Relaxed structures: SrTiO3

In SrTiO3, one Ti atom in 7 was replaced by Zr or Ta. All runs used one cell of 35 atoms, in which the atoms and the lattice relaxed.

Zr substituting for Ti in SrTiO3 (Pm-3m), 1 in 7, relaxed in PBEsol (Quantum ESPRESSO):
{"group": "R-3", "cell": {"a": 14.688, "c": 6.802}, "sites": [["O", "9d", 0, 0.5, 0.5], ["O", "18f", 0.0216, 0.1227, 0.8253], ["O", "18f", 0.0226, 0.6202, 0.8364], ["O", "18f", 0.0728, 0.8565, 0.5007], ["Sr", "3b", 0, 0, 0.5], ["Sr", "18f", 0.0485, 0.2415, 0.1686], ["Ti", "18f", 0.0498, 0.2406, 0.6624], ["Zr", "3a", 0, 0, 0]]}
